Relaxed structures: Al5As2Sb3

In Al5As2Sb3, one As atom in 6 (site 1 of 2) was replaced by Si, P or Se. All runs used one cell of 30 atoms, in which the atoms and the lattice relaxed.

Al5As2Sb3 (Cm), relaxed in r2SCAN:
{"group": "Cm", "cell": {"a": 13.992, "b": 4.227, "c": 10.36, "beta": 119.49}, "sites": [["Al", "2a", 0.0049, 0, 0.0009], ["Al", "2a", 0.098, 0.5, 0.4144], ["Al", "2a", 0.1996, 0, 0.7865], ["Al", "2a", 0.3128, 0.5, 0.2159], ["Al", "2a", 0.3853, 0, 0.5815], ["As", "2a", 0.195, 0, 0.545], ["As", "2a", 0.4025, 0, 0.3538], ["Sb", "2a", 0.107, 0.5, 0.1633], ["Sb", "2a", 0.3008, 0.5, 0.9508], ["Sb", "2a", 0.4942, 0.5, 0.738]]}

Al5As2Sb3 (Cm), relaxed in PBEsol:
{"group": "Cm", "cell": {"a": 13.958, "b": 4.218, "c": 10.335, "beta": 119.51}, "sites": [["Al", "2a", 0.005, 0, 0.0008], ["Al", "2a", 0.0979, 0.5, 0.4147], ["Al", "2a", 0.1997, 0, 0.7865], ["Al", "2a", 0.3128, 0.5, 0.2159], ["Al", "2a", 0.3851, 0, 0.5814], ["As", "2a", 0.1949, 0, 0.5447], ["As", "2a", 0.4023, 0, 0.3536], ["Sb", "2a", 0.1071, 0.5, 0.1636], ["Sb", "2a", 0.3008, 0.5, 0.9509], ["Sb", "2a", 0.4943, 0.5, 0.7378]]}

Si substituting for As (site 1 of 2) in Al5As2Sb3 (Cm), 1 in 6, relaxed in r2SCAN:
30
Lattice="7.0136 -6.3106 0.0133 7.0136 6.3106 0.0133 -5.0837 0 9.0321" pbc="T T T"
Al 6.952 -2.106 0.023
Al 13.966 0.002 0.036
Sb 2.544 0.016 0.438
Sb 9.557 -2.12 0.452
Sb 9.562 2.104 0.456
Al 3.12 -2.092 1.941
Al 10.134 -0.012 1.955
Al 3.113 2.104 1.991
Sb 5.74 -2.11 2.382
Sb -1.274 0.006 2.369
Sb 5.758 2.104 2.368
Al 6.541 -4.207 3.823
Al 6.504 -0.003 3.802
Al 6.504 4.21 3.802
As 1.962 -2.106 4.124
As 8.976 0.003 4.137
Si 1.949 2.104 4.138
Al 2.652 -4.207 5.297
Al 2.67 0.035 5.259
Al 2.67 4.173 5.259
As 5.073 -4.207 5.849
As 5.098 -0.011 5.854
As 5.098 4.218 5.854
Al 5.669 -2.11 7.091
Al -1.345 0.006 7.078
Al 5.651 2.104 7.085
Sb 1.247 -4.207 7.569
Sb 1.268 -0.005 7.561
Sb 1.268 4.212 7.561
Al 1.878 2.104 9.035

Si substituting for As (site 1 of 2) in Al5As2Sb3 (Cm), 1 in 6, relaxed in PBEsol:
30
Lattice="6.9964 -6.2933 0.0142 6.9964 6.2933 0.0142 -5.07 0 9.0067" pbc="T T T"
Al 6.933 -2.1 0.027
Al 13.929 0.002 0.041
Sb 9.535 -2.118 0.449
Sb 2.539 0.02 0.435
Sb 9.541 2.098 0.455
Al 3.109 -2.084 1.934
Al 10.106 -0.014 1.949
Al 3.101 2.098 1.99
Sb 5.722 -2.106 2.381
Sb -1.274 0.008 2.366
Sb 5.739 2.098 2.361
Al 6.526 -4.196 3.817
Al 6.49 -0.002 3.793
Al 6.49 4.198 3.793
As 1.957 -2.099 4.116
As 8.954 0.001 4.13
Si 1.943 2.098 4.132
Al 2.669 0.034 5.241
Al 2.669 4.161 5.241
Al 2.647 -4.196 5.282
As 5.061 -4.196 5.835
As 5.087 -0.012 5.84
As 5.087 4.208 5.84
Al 5.66 -2.105 7.073
Al -1.336 0.007 7.058
Al 5.636 2.098 7.064
Sb 1.244 -4.196 7.546
Sb 1.271 -0.006 7.535
Sb 1.271 4.201 7.535
Al 1.874 2.098 9.01

Si substituting for As (site 1 of 2) in Al5As2Sb3 (Cm), 1 in 6, relaxed in HSE06:
30
Lattice="7.0241 -6.3116 0.004 7.0241 6.3116 0.004 -5.1033 0 9.0068" pbc="T T T"
Al 6.966 -2.108 0.011
Al 13.99 0.005 0.015
Sb 9.568 -2.122 0.442
Sb 2.544 0.018 0.438
Sb 9.573 2.104 0.441
Al 3.124 -2.093 1.928
Al 10.148 -0.01 1.932
Al 3.125 2.104 1.986
Sb 5.741 -2.109 2.361
Sb -1.283 0.005 2.357
Sb 5.762 2.104 2.351
Al 6.542 -4.208 3.799
Al 6.509 -0.006 3.778
Al 6.509 4.214 3.778
As 1.956 -2.107 4.106
As 8.98 0.003 4.11
Si 1.935 2.104 4.128
Al 2.67 0.03 5.235
Al 2.67 4.178 5.235
Al 2.647 -4.208 5.279
As 5.07 -4.208 5.82
As 5.098 -0.011 5.827
As 5.098 4.219 5.827
Al 5.674 -2.113 7.062
Al -1.35 0.009 7.058
Al 5.655 2.104 7.058
Sb 1.239 -4.208 7.539
Sb 1.26 -0.003 7.532
Sb 1.26 4.21 7.532
Al 1.873 2.104 8.999

P substituting for As (site 1 of 2) in Al5As2Sb3 (Cm), 1 in 6, relaxed in r2SCAN:
30
Lattice="6.9776 -6.325 -0.0054 6.9776 6.325 -0.0054 -5.0815 0 9.0011" pbc="T T T"
Sb 9.496 2.108 0.434
Sb 9.513 -2.115 0.453
Sb 2.536 0.006 0.458
Al 3.114 -2.115 1.923
Al 10.091 0.007 1.918
Al 3.074 2.108 1.977
Sb 5.742 -2.116 2.354
Sb -1.236 0.008 2.359
Sb 5.708 2.108 2.363
Al 6.521 -4.217 3.762
Al 6.453 -0.001 3.763
Al 6.453 4.217 3.763
As 1.946 -2.094 4.095
As 8.924 -0.014 4.09
P 1.947 2.108 4.092
Al 2.618 0.053 5.238
Al 2.618 4.164 5.238
Al 2.645 -4.217 5.261
As 5.072 -4.217 5.795
As 5.039 0.005 5.807
As 5.039 4.211 5.807
Al 5.595 -2.11 7.052
Al -1.383 0.002 7.058
Al 5.607 2.108 7.05
Sb 1.24 -4.217 7.526
Sb 1.227 0.005 7.511
Sb 1.227 4.211 7.511
Al 1.84 -2.1 8.981
Al 8.817 -0.008 8.976
Al 1.811 2.108 8.991

P substituting for As (site 1 of 2) in Al5As2Sb3 (Cm), 1 in 6, relaxed in PBEsol:
30
Lattice="6.9596 -6.3115 -0.0063 6.9596 6.3115 -0.0063 -5.0697 0 8.9772" pbc="T T T"
Sb 9.468 2.104 0.429
Sb 9.491 -2.11 0.451
Sb 2.531 0.006 0.457
Al 3.104 -2.113 1.917
Al 10.063 0.009 1.911
Al 3.063 2.104 1.973
Sb 5.725 -2.113 2.348
Sb -1.234 0.009 2.355
Sb 5.69 2.104 2.36
Al 6.509 -4.208 3.752
Al 6.437 -0.002 3.754
Al 6.437 4.209 3.754
As 1.941 -2.089 4.087
As 8.901 -0.015 4.081
P 1.942 2.104 4.083
Al 2.64 -4.208 5.243
Al 2.612 0.056 5.218
Al 2.612 4.152 5.218
As 5.061 -4.208 5.777
As 5.026 0.005 5.793
As 5.026 4.202 5.793
Al 5.577 -2.106 7.032
Al -1.382 0.002 7.038
Al 5.592 2.104 7.03
Sb 1.239 -4.208 7.502
Sb 1.223 0.005 7.485
Sb 1.223 4.202 7.485
Al 8.792 -0.01 8.95
Al 1.832 -2.094 8.956
Al 1.799 2.104 8.966

P substituting for As (site 1 of 2) in Al5As2Sb3 (Cm), 1 in 6, relaxed in HSE06:
30
Lattice="6.9734 -6.3197 -0.0047 6.9734 6.3197 -0.0047 -5.0777 0 8.9946" pbc="T T T"
Sb 9.489 2.107 0.435
Sb 9.507 -2.113 0.454
Sb 2.534 0.006 0.459
Al 3.113 -2.114 1.919
Al 10.087 0.007 1.914
Al 3.072 2.107 1.974
Sb 5.737 -2.115 2.351
Sb -1.236 0.008 2.356
Sb 5.703 2.107 2.361
Al 6.518 -4.213 3.757
Al 6.447 -0.001 3.758
Al 6.447 4.214 3.758
As 1.945 -2.092 4.091
As 8.918 -0.014 4.086
P 1.945 2.107 4.088
Al 2.614 0.054 5.235
Al 2.614 4.159 5.235
Al 2.643 -4.213 5.26
As 5.072 -4.213 5.792
As 5.037 0.005 5.805
As 5.037 4.208 5.805
Al 5.607 2.107 7.049
Al 5.594 -2.109 7.052
Al -1.379 0.002 7.056
Sb 1.242 -4.213 7.523
Sb 1.228 0.006 7.508
Sb 1.228 4.207 7.508
Al 1.84 -2.098 8.976
Al 8.814 -0.009 8.971
Al 1.811 2.107 8.986

Se substituting for As (site 1 of 2) in Al5As2Sb3 (Cm), 1 in 6, relaxed in r2SCAN:
30
Lattice="6.9751 -6.4043 -0.0131 6.9751 6.4043 -0.0131 -5.0897 0 8.9927" pbc="T T T"
Sb 9.501 -2.123 0.44
Sb 9.507 2.135 0.431
Sb 2.526 -0.012 0.453
Al 3.11 -2.145 1.913
Al 10.085 0.011 1.9
Al 3.142 2.135 1.852
Sb 5.738 -2.123 2.346
Sb -1.237 -0.012 2.359
Sb 5.734 2.135 2.357
Al 6.365 -4.27 3.735
Al 6.445 0.002 3.757
Al 6.445 4.267 3.757
As 1.939 -2.164 4.079
As 8.915 0.029 4.066
Se 1.947 2.135 4.089
Al 2.63 -4.27 5.245
Al 2.639 -0.11 5.266
Al 2.639 4.38 5.266
As 5.055 -4.27 5.822
As 5.049 0.006 5.809
As 5.049 4.264 5.809
Al 5.579 -2.13 7.03
Al -1.396 -0.005 7.044
Al 5.589 2.135 7.031
Sb 1.227 -4.27 7.511
Sb 1.22 0.004 7.51
Sb 1.22 4.265 7.51
Al 8.792 0.001 8.94
Al 1.817 -2.136 8.953
Al 1.819 2.135 8.962

Se substituting for As (site 1 of 2) in Al5As2Sb3 (Cm), 1 in 6, relaxed in PBEsol:
30
Lattice="6.9615 -6.3821 -0.0157 6.9615 6.3821 -0.0157 -5.0832 0 8.9697" pbc="T T T"
Sb 9.482 -2.114 0.434
Sb 9.486 2.127 0.423
Sb 2.52 -0.013 0.45
Al 3.135 2.127 1.849
Al 3.103 -2.14 1.906
Al 10.065 0.012 1.89
Sb 5.724 -2.114 2.335
Sb -1.237 -0.013 2.351
Sb 5.722 2.127 2.351
Al 6.356 -4.255 3.725
Al 6.432 0.001 3.747
Al 6.432 4.254 3.747
As 1.933 -2.155 4.067
As 8.895 0.027 4.052
Se 1.941 2.127 4.079
Al 2.629 -4.255 5.227
Al 2.633 -0.101 5.249
Al 2.633 4.356 5.249
As 5.043 -4.255 5.807
As 5.038 0.008 5.793
As 5.038 4.247 5.793
Al 5.563 -2.122 7.011
Al -1.398 -0.005 7.027
Al 5.578 2.127 7.013
Sb 1.225 -4.255 7.483
Sb 1.213 0.006 7.484
Sb 1.213 4.248 7.484
Al 1.808 -2.128 8.925
Al 8.769 0 8.91
Al 1.807 2.127 8.939
